Relaxed structures from a DFT study of interstitial O in As2Te3 (C2/m)

They can include metastable forms and reference structures, such as a clean host or a free molecule. Learned potentials proposed many of the starting structures, and made any amorphous part.

A periodic cell (As20OTe30, charge -2), relaxed in r2SCAN+rVV10:
51
Lattice="-0.8559 0 9.9521 7.3066 -10.0542 0.0239 7.3066 10.0542 0.0239" pbc="T T T"
Te 5.463 -6.049 0.283
Te 5.516 -2.012 0.27
Te 5.452 2.026 0.282
Te 5.287 6.037 0.446
Te 12.596 -0.003 0.47
As 3.021 -2.013 1.304
As 2.924 1.98 1.303
As 10.244 4.052 1.335
As 10.013 -4.043 1.63
As 10.02 0.026 1.62
O 7.314 -2.009 2.346
Te 7.53 8.047 2.601
Te 7.557 -8.2 2.748
Te 7.566 4.173 2.75
Te 7.461 -4.517 2.943
Te 7.46 0.513 2.931
Te 3.776 -4.003 3.319
Te 3.778 -0.02 3.306
Te 3.756 3.959 3.33
Te 11.075 2.07 3.357
Te 10.636 -2.01 3.545
As 7.944 -1.989 3.98
As 1.292 -0.126 4.128
As 8.593 6.162 4.152
As 8.618 -6.378 4.344
As 8.632 2.356 4.347
As 5.325 -2.01 5.684
As 5.349 -6.109 5.766
As 12.602 -0.025 5.83
As 5.339 2.088 5.765
As 5.293 6.049 5.804
Te 2.857 -2.013 6.536
Te 10.088 -4.026 6.573
Te 10.09 0.003 6.572
Te 2.87 1.977 6.565
Te 10.188 4.051 6.596
Te 6.354 -4.03 7.166
Te 6.351 0.013 7.168
Te 6.34 -8.099 7.295
Te 6.331 4.072 7.301
Te 6.296 8.037 7.292
As 3.696 -4.008 8.484
As 3.693 -0.016 8.48
As 10.86 1.924 8.587
As 3.541 4.108 8.568
As 10.748 -2.016 8.741
Te 1.166 -0.043 9.513
Te 8.474 6.063 9.54
Te 8.35 -6.054 9.602
Te 8.362 2.03 9.599
Te 8.295 -2.009 9.742

A periodic cell (As20OTe30), relaxed in r2SCAN+rVV10:
51
Lattice="-0.8559 0 9.9521 7.3066 -10.0542 0.0239 7.3066 10.0542 0.0239" pbc="T T T"
Te 5.292 -2.004 0.35
Te 5.301 1.988 0.269
Te 5.369 -6.031 0.396
Te 5.319 6.061 0.379
Te 12.562 0.051 0.466
As 2.803 2.034 1.348
As 10.114 -3.941 1.392
As 2.768 -2.117 1.423
As 10.131 3.944 1.44
As 10.058 0.019 1.478
Te 7.41 3.943 2.533
Te 7.324 0.006 2.67
Te 7.363 8.056 2.714
Te 7.406 -4.048 2.797
Te 7.475 -7.969 2.871
Te 3.754 3.9 3.184
Te 3.455 -4.031 3.373
Te 10.806 -1.956 3.386
Te 3.635 -0.011 3.382
Te 10.841 2.002 3.435
As 8.258 5.97 4.131
As 8.333 -1.978 4.214
As 1.17 -0.006 4.23
As 8.323 2.017 4.154
O 4.964 5.411 4.235
As 8.584 -5.968 4.309
As 5.226 -1.986 5.745
As 5.22 2.015 5.746
As 5.324 -6.001 5.806
As 5.193 6.061 5.842
As 12.889 0.04 5.993
Te 10.322 0.018 6.536
Te 2.73 2.04 6.541
Te 9.983 -3.981 6.622
Te 2.761 -2.045 6.566
Te 10.125 4.029 6.593
Te 6.258 -3.98 7.278
Te 6.174 0.008 7.258
Te 6.233 4.004 7.252
Te 6.379 -7.906 7.383
Te 6.6 8.271 7.658
As 3.457 -0.048 8.504
As 3.478 4.041 8.508
As 3.538 -4.052 8.575
As 10.87 2.023 8.58
As 10.923 -1.929 8.651
Te 8.293 -5.993 9.618
Te 8.364 -1.949 9.57
Te 0.834 -0.015 9.55
Te 8.331 2.019 9.556
Te 8.317 5.972 9.636

A periodic cell (As20OTe30, charge -1, atomic moments summing to 0.6 μB), relaxed in r2SCAN+rVV10:
51
Lattice="-0.8559 0 9.9521 7.3066 -10.0542 0.0239 7.3066 10.0542 0.0239" pbc="T T T"
Te 5.281 -6.003 0.399
Te 5.256 -2.033 0.409
Te 12.599 0.077 0.389
Te 5.263 1.947 0.356
Te 5.372 6.026 0.355
As 10.164 -4.011 1.387
As 2.707 -2.063 1.429
As 10.106 -0.034 1.466
As 2.78 2.053 1.467
As 10.058 4.052 1.463
Te 7.283 3.932 2.58
Te 7.256 8.104 2.585
Te 7.378 -7.97 2.738
Te 7.38 -0.045 2.698
Te 7.425 -4.019 2.781
Te 10.913 -1.964 3.345
Te 3.63 3.976 3.303
Te 3.261 -4.021 3.393
Te 3.483 -0.02 3.378
Te 10.822 2.027 3.4
As 0.975 -0.006 4.115
As 8.31 2.005 4.14
As 7.97 6.022 4.134
As 8.48 -5.999 4.247
As 8.445 -2.007 4.218
O 5.566 6.008 4.491
As 5.328 -5.998 5.771
As 5.322 -2.037 5.773
As 5.412 1.928 5.836
As 12.755 0.064 5.876
As 5.308 6.031 6.166
Te 10.026 -4.021 6.514
Te 2.817 -2.039 6.507
Te 2.876 1.992 6.537
Te 10.125 4.046 6.534
Te 10.22 0.01 6.565
Te 6.352 -7.925 7.297
Te 6.311 -4.017 7.281
Te 6.333 -0.11 7.304
Te 6.467 3.793 7.394
Te 6.507 8.264 7.426
As 3.429 -0.062 8.546
As 10.753 2.073 8.534
As 3.512 -4.02 8.586
As 10.919 -1.931 8.636
As 3.547 3.932 8.566
Te 0.902 0.032 9.513
Te 8.242 1.981 9.532
Te 8.34 -6.033 9.596
Te 8.38 -2.006 9.587
Te 8.293 6.019 9.581

A periodic cell (As20OTe30, charge -2), relaxed in r2SCAN+rVV10:
51
Lattice="-0.8559 0 9.9521 7.3066 -10.0542 0.0239 7.3066 10.0542 0.0239" pbc="T T T"
Te 5.426 -6.111 0.401
Te 5.503 -2.004 0.351
Te 5.405 2.091 0.413
Te 12.678 -0.02 0.524
Te 5.363 6.063 0.506
As 10.092 -4.028 1.433
As 10.105 0.016 1.425
As 2.884 2.128 1.381
As 10.209 3.905 1.386
As 2.988 -2.015 1.469
Te 7.155 -4.122 2.462
Te 7.163 0.11 2.454
Te 7.535 8.042 2.483
Te 7.318 4.065 2.636
Te 7.316 -8.089 2.656
Te 3.583 -4.063 3.439
Te 3.582 0.041 3.437
Te 10.738 1.942 3.525
Te 3.421 4.098 3.508
Te 10.427 -2.008 3.564
As 7.925 -2.003 3.972
As 8.189 -6.024 4.11
As 1.065 -0.041 4.095
As 8.197 2.006 4.1
As 8.37 6.061 4.11
O 12.732 -2.018 4.832
As 5.274 -1.997 5.767
As 12.953 -0.417 5.769
As 5.645 6.427 5.752
As 5.485 -6.072 5.858
As 5.473 2.065 5.866
Te 10.401 -3.956 6.55
Te 10.403 -0.067 6.542
Te 2.95 2.075 6.598
Te 10.268 3.966 6.613
Te 2.81 -2.006 6.693
Te 6.384 -3.961 7.234
Te 6.379 -0.041 7.246
Te 6.472 -7.958 7.407
Te 6.465 3.941 7.426
Te 6.535 8.032 7.713
As 11.088 1.893 8.505
As 3.767 4.142 8.506
As 3.658 -4.057 8.554
As 10.91 -2.009 8.589
As 3.649 0.045 8.559
Te 8.402 -5.974 9.569
Te 8.372 -2.01 9.553
Te 1.139 0.055 9.644
Te 8.414 1.955 9.56
Te 8.454 5.978 9.664

A periodic cell (As20OTe30), relaxed in HSE06:
51
Lattice="-0.8559 0 9.9521 7.3066 -10.0542 0.0239 7.3066 10.0542 0.0239" pbc="T T T"
Te 5.269 -2.011 0.334
Te 5.282 1.989 0.264
Te 5.317 6.062 0.342
Te 5.343 -6.027 0.386
Te 12.555 0.058 0.449
As 10.136 -3.941 1.38
As 2.782 -2.139 1.417
As 2.824 2.036 1.367
As 10.124 3.941 1.421
As 10.078 0.011 1.482
Te 7.409 3.958 2.509
Te 7.352 -0.007 2.664
Te 7.377 8.061 2.698
Te 7.455 -4.06 2.811
Te 7.502 -7.97 2.878
Te 3.785 3.895 3.171
Te 3.454 -4.021 3.356
Te 10.837 -1.94 3.375
Te 3.631 -0.017 3.363
Te 10.819 2.018 3.421
As 8.312 2.026 4.113
As 8.265 5.974 4.092
As 8.378 -1.982 4.194
As 1.185 -0.016 4.198
As 8.639 -5.99 4.303
O 4.953 5.412 4.26
As 5.306 -5.992 5.831
As 5.232 -1.992 5.775
As 5.189 1.998 5.777
As 5.153 6.04 5.86
As 12.884 0.085 6.012
Te 10.339 0.037 6.543
Te 9.965 -3.995 6.635
Te 2.775 -2.043 6.567
Te 2.714 2.032 6.559
Te 10.122 4.032 6.594
Te 6.24 -3.976 7.292
Te 6.142 0.004 7.302
Te 6.188 3.981 7.256
Te 6.354 -7.878 7.406
Te 6.596 8.312 7.662
As 3.436 -0.07 8.506
As 3.465 4.027 8.515
As 3.531 -4.062 8.574
As 10.838 2.03 8.582
As 10.925 -1.908 8.658
Te 0.812 -0.032 9.524
Te 8.393 -1.957 9.582
Te 8.331 2.024 9.569
Te 8.331 5.98 9.638
Te 8.315 -5.994 9.66

A periodic cell (As20OTe30, charge -1, net moment 1 μB), relaxed in HSE06:
51
Lattice="-0.8559 0 9.9521 7.3066 -10.0542 0.0239 7.3066 10.0542 0.0239" pbc="T T T"
Te 5.255 1.972 0.349
Te 5.355 6.033 0.324
Te 5.253 -6.007 0.397
Te 5.237 -2.033 0.401
Te 12.578 0.049 0.374
As 10.177 -4.018 1.369
As 2.719 -2.058 1.413
As 10.052 4.055 1.446
As 10.114 -0.041 1.469
As 2.801 2.057 1.463
Te 7.293 3.956 2.575
Te 7.28 8.094 2.578
Te 7.393 -7.985 2.705
Te 7.397 -0.048 2.675
Te 7.44 -4.022 2.756
Te 10.909 -1.963 3.334
Te 3.617 3.976 3.3
Te 3.29 -4.021 3.369
Te 3.485 -0.02 3.358
Te 10.802 2.033 3.379
As 0.995 -0.008 4.083
As 8.309 2.01 4.106
As 8.03 6.028 4.111
As 8.476 -6.01 4.205
As 8.456 -2.018 4.188
O 5.612 6.017 4.532
As 5.328 -5.994 5.831
As 5.324 -2.043 5.83
As 12.726 0.095 5.896
As 5.384 1.908 5.861
As 5.306 6.031 6.177
Te 10.04 -4.024 6.489
Te 2.826 -2.028 6.527
Te 10.21 0.028 6.578
Te 2.87 1.983 6.56
Te 10.132 4.037 6.553
Te 6.329 -7.929 7.339
Te 6.297 -4.018 7.33
Te 6.313 -0.104 7.338
Te 6.418 3.781 7.396
Te 6.45 8.276 7.412
As 10.74 2.07 8.546
As 3.511 -4.023 8.597
As 10.895 -1.917 8.617
As 3.423 -0.069 8.551
As 3.539 3.919 8.557
Te 0.936 0.029 9.539
Te 8.358 -6.032 9.606
Te 8.387 -2.011 9.597
Te 8.263 1.979 9.555
Te 8.308 6.029 9.585

A periodic cell (As20OTe30, charge -2), relaxed in HSE06:
51
Lattice="-0.8559 0 9.9521 7.3066 -10.0542 0.0239 7.3066 10.0542 0.0239" pbc="T T T"
Te 5.485 -2.008 0.232
Te 5.444 -6.046 0.28
Te 5.437 2.026 0.277
Te 5.276 6.032 0.426
Te 12.585 -0.004 0.451
As 3.038 -2.011 1.296
As 2.95 1.983 1.296
As 10.265 4.052 1.326
As 10.015 -4.048 1.64
As 10.026 0.029 1.631
O 7.271 -2.01 2.367
Te 7.582 8.041 2.595
Te 7.582 -8.206 2.728
Te 7.587 4.182 2.727
Te 7.483 -4.529 2.932
Te 7.488 0.52 2.925
Te 3.771 -4.004 3.301
Te 3.769 -0.023 3.298
Te 3.743 3.956 3.333
Te 11.06 2.075 3.354
Te 10.604 -2.01 3.509
As 7.952 -1.996 3.963
As 1.298 -0.127 4.106
As 8.607 6.158 4.13
As 8.619 -6.396 4.32
As 8.631 2.374 4.323
As 5.337 -2.013 5.716
As 5.343 -6.1 5.784
As 12.576 -0.028 5.843
As 5.336 2.077 5.783
As 5.268 6.058 5.817
Te 2.884 -2.013 6.539
Te 10.096 -4.027 6.591
Te 10.097 0.007 6.592
Te 2.886 1.979 6.576
Te 10.2 4.052 6.602
Te 6.351 -4.026 7.189
Te 6.346 0.004 7.185
Te 6.308 -8.104 7.284
Te 6.305 4.08 7.284
Te 6.255 8.041 7.303
As 3.683 -4.014 8.489
As 3.679 -0.007 8.482
As 10.84 1.922 8.599
As 3.53 4.113 8.575
As 10.751 -2.017 8.757
Te 1.184 -0.027 9.529
Te 8.372 -6.063 9.617
Te 8.378 2.037 9.62
Te 8.494 6.051 9.554
Te 8.313 -2.011 9.762

A periodic cell (As20OTe30, charge -2), relaxed in HSE06:
51
Lattice="-0.8559 0 9.9521 7.3066 -10.0542 0.0239 7.3066 10.0542 0.0239" pbc="T T T"
Te 5.476 -2.007 0.327
Te 5.393 -6.105 0.396
Te 5.382 2.084 0.404
Te 12.66 -0.02 0.513
Te 5.35 6.063 0.495
As 10.101 -4.031 1.426
As 10.107 0.017 1.422
As 2.88 2.143 1.359
As 10.193 3.888 1.372
As 3.002 -2.012 1.458
Te 7.186 -4.109 2.439
Te 7.189 0.097 2.435
Te 7.569 8.045 2.476
Te 7.34 -8.096 2.604
Te 7.343 4.078 2.599
Te 3.588 -4.057 3.407
Te 3.586 0.037 3.406
Te 10.719 1.942 3.496
Te 3.403 4.092 3.475
Te 10.431 -2.01 3.578
As 7.944 -2.005 3.946
As 8.191 -6.026 4.055
As 1.093 -0.024 4.054
As 8.198 2.01 4.051
As 8.4 6.057 4.075
O 5.464 8.039 4.842
As 5.246 -2.002 5.771
As 12.955 -0.442 5.806
As 5.645 6.457 5.789
As 5.458 -6.071 5.886
As 5.452 2.063 5.896
Te 10.432 -3.951 6.567
Te 10.434 -0.07 6.56
Te 2.951 2.079 6.624
Te 10.266 3.958 6.642
Te 2.818 -2.007 6.716
Te 6.337 -3.957 7.243
Te 6.335 -0.052 7.25
Te 6.436 -7.937 7.45
Te 6.429 3.923 7.466
Te 6.509 8.036 7.758
As 11.107 1.893 8.513
As 3.787 4.143 8.509
As 3.637 -4.061 8.576
As 10.91 -2.009 8.603
As 3.629 0.048 8.573
Te 8.422 -5.965 9.597
Te 8.387 -2.012 9.554
Te 8.429 1.941 9.588
Te 1.152 0.058 9.656
Te 8.463 5.976 9.679

A periodic cell (As20OTe30), relaxed in DD-RSH-CAM:
51
Lattice="-0.8559 0 9.9521 7.3066 -10.0542 0.0239 7.3066 10.0542 0.0239" pbc="T T T"
Te 5.291 -2.01 0.34
Te 5.302 1.995 0.264
Te 5.327 6.066 0.345
Te 5.366 -6.037 0.395
Te 12.562 0.057 0.452
As 10.118 -3.943 1.392
As 2.77 -2.123 1.408
As 2.813 2.029 1.375
As 10.123 3.95 1.428
As 10.053 0.019 1.474
Te 7.405 3.964 2.494
Te 7.338 -0.009 2.66
Te 7.381 8.067 2.69
Te 7.456 -4.071 2.82
Te 7.515 -7.97 2.888
Te 3.807 3.909 3.181
Te 3.46 -4.029 3.365
Te 10.835 -1.938 3.377
Te 3.649 -0.019 3.374
Te 10.811 2.014 3.433
As 8.292 2.029 4.12
As 8.262 5.976 4.098
As 8.369 -1.986 4.207
As 1.188 -0.014 4.216
As 8.66 -5.986 4.342
O 4.946 5.409 4.261
As 5.316 -6.003 5.825
As 5.236 -1.989 5.759
As 5.178 2.006 5.753
As 5.143 6.048 5.837
As 12.903 0.066 5.998
Te 10.346 0.033 6.521
Te 9.94 -3.99 6.617
Te 2.773 -2.047 6.569
Te 2.695 2.031 6.553
Te 10.121 4.03 6.592
Te 6.183 3.996 7.246
Te 6.245 -3.979 7.292
Te 6.144 0.015 7.289
Te 6.363 -7.895 7.417
Te 6.592 8.281 7.66
As 3.458 -0.067 8.507
As 3.474 4.034 8.522
As 3.548 -4.057 8.573
As 10.849 2.027 8.58
As 10.925 -1.902 8.654
Te 0.812 -0.036 9.538
Te 8.367 -1.955 9.573
Te 8.314 2.028 9.558
Te 8.322 5.98 9.635
Te 8.295 -5.999 9.661

A periodic cell (As20OTe30, charge -1, net moment 1 μB), relaxed in DD-RSH-CAM:
51
Lattice="-0.8559 0 9.9521 7.3066 -10.0542 0.0239 7.3066 10.0542 0.0239" pbc="T T T"
Te 5.366 6.026 0.342
Te 5.273 -6.009 0.4
Te 5.253 -2.027 0.399
Te 12.592 0.048 0.386
Te 5.267 1.975 0.354
As 10.159 -4.016 1.378
As 2.711 -2.055 1.412
As 10.043 4.049 1.447
As 10.099 -0.038 1.472
As 2.785 2.058 1.468
Te 7.286 3.958 2.56
Te 7.271 8.088 2.565
Te 7.39 -7.973 2.713
Te 7.393 -0.052 2.678
Te 7.445 -4.026 2.75
Te 10.924 -1.978 3.323
Te 3.636 3.99 3.296
Te 3.262 -4.024 3.38
Te 3.479 -0.02 3.369
Te 10.801 2.03 3.385
As 0.971 -0.011 4.09
As 8.291 2.014 4.111
As 7.99 6.027 4.116
As 8.484 -6.006 4.226
As 8.457 -2.019 4.197
O 5.602 6.013 4.53
As 5.341 -6.006 5.812
As 5.339 -2.033 5.816
As 12.75 0.072 5.887
As 5.401 1.931 5.853
As 5.31 6.03 6.171
Te 10.032 -4.025 6.488
Te 2.832 -2.026 6.531
Te 2.876 1.985 6.545
Te 10.225 0.025 6.563
Te 10.138 4.037 6.553
Te 6.335 -7.943 7.34
Te 6.297 -4.02 7.324
Te 6.319 -0.087 7.343
Te 6.424 3.809 7.409
Te 6.463 8.247 7.422
As 3.522 -4.022 8.593
As 10.899 -1.925 8.626
As 3.44 -0.055 8.551
As 10.758 2.063 8.551
As 3.544 3.928 8.564
Te 0.913 0.024 9.522
Te 8.241 1.984 9.541
Te 8.344 -6.035 9.602
Te 8.37 -2.002 9.595
Te 8.296 6.021 9.577

A periodic cell (As20OTe30, charge -2), relaxed in DD-RSH-CAM:
51
Lattice="-0.8559 0 9.9521 7.3066 -10.0542 0.0239 7.3066 10.0542 0.0239" pbc="T T T"
Te 5.498 -2.007 0.244
Te 5.458 -6.047 0.291
Te 5.451 2.029 0.288
Te 5.289 6.03 0.437
Te 12.602 -0.004 0.463
As 3.025 -2.012 1.305
As 2.937 1.981 1.3
As 10.252 4.051 1.33
As 10.011 -4.047 1.631
As 10.022 0.029 1.622
O 7.264 -2.011 2.369
Te 7.577 8.04 2.591
Te 7.582 -8.193 2.731
Te 7.585 4.171 2.728
Te 7.469 -4.524 2.921
Te 7.476 0.516 2.913
Te 3.779 -4.009 3.309
Te 3.777 -0.019 3.306
Te 3.759 3.956 3.339
Te 11.078 2.074 3.362
Te 10.589 -2.008 3.527
As 7.929 -1.996 3.964
As 1.295 -0.127 4.119
As 8.603 6.159 4.144
As 8.62 -6.379 4.338
As 8.634 2.359 4.338
As 5.34 -2.013 5.696
As 5.342 -6.105 5.772
As 12.581 -0.025 5.831
As 5.335 2.082 5.772
As 5.272 6.055 5.806
Te 2.872 -2.012 6.532
Te 10.089 -4.024 6.586
Te 10.092 0.005 6.586
Te 2.87 1.98 6.572
Te 10.186 4.05 6.598
Te 6.36 -4.025 7.186
Te 6.356 0.004 7.181
Te 6.311 -8.102 7.294
Te 6.308 4.078 7.294
Te 6.256 8.04 7.303
As 3.7 -4.011 8.486
As 3.695 -0.008 8.48
As 10.854 1.93 8.593
As 3.543 4.105 8.57
As 10.764 -2.017 8.744
Te 1.171 -0.03 9.523
Te 8.484 6.052 9.548
Te 8.362 -6.055 9.608
Te 8.368 2.031 9.61
Te 8.308 -2.011 9.757

A periodic cell (As20OTe30, charge -2), relaxed in DD-RSH-CAM:
51
Lattice="-0.8559 0 9.9521 7.3066 -10.0542 0.0239 7.3066 10.0542 0.0239" pbc="T T T"
Te 5.487 -2.007 0.326
Te 5.409 -6.112 0.402
Te 5.396 2.089 0.411
Te 12.668 -0.027 0.528
Te 5.358 6.071 0.509
As 10.081 -4.026 1.43
As 10.088 0.011 1.425
As 2.871 2.137 1.375
As 10.186 3.894 1.387
As 2.983 -2.012 1.451
Te 7.171 -4.103 2.429
Te 7.174 0.093 2.425
Te 7.559 8.045 2.487
Te 7.33 -8.099 2.598
Te 7.334 4.08 2.593
Te 3.593 -4.063 3.416
Te 3.591 0.042 3.415
Te 10.709 1.938 3.51
Te 3.394 4.097 3.489
Te 10.433 -2.011 3.573
As 7.932 -2.004 3.955
As 8.167 -6.025 4.067
As 1.086 -0.021 4.074
As 8.174 2.009 4.064
As 8.392 6.054 4.095
O 5.461 8.039 4.852
As 5.245 -2.002 5.758
As 12.972 -0.45 5.791
As 5.662 6.466 5.773
As 5.481 -6.089 5.882
As 5.474 2.08 5.89
Te 10.435 -3.95 6.548
Te 10.437 -0.07 6.541
Te 2.957 2.092 6.61
Te 10.272 3.946 6.629
Te 2.811 -2.009 6.708
Te 6.34 -3.961 7.247
Te 6.339 -0.047 7.255
Te 6.465 -7.958 7.45
Te 6.457 3.943 7.466
Te 6.526 8.036 7.767
As 11.107 1.891 8.512
As 3.787 4.145 8.507
As 3.65 -4.069 8.568
As 10.93 -2.009 8.601
As 3.643 0.055 8.565
Te 8.375 -2.012 9.542
Te 8.412 -5.968 9.582
Te 8.421 1.943 9.573
Te 1.139 0.058 9.656
Te 8.448 5.977 9.678
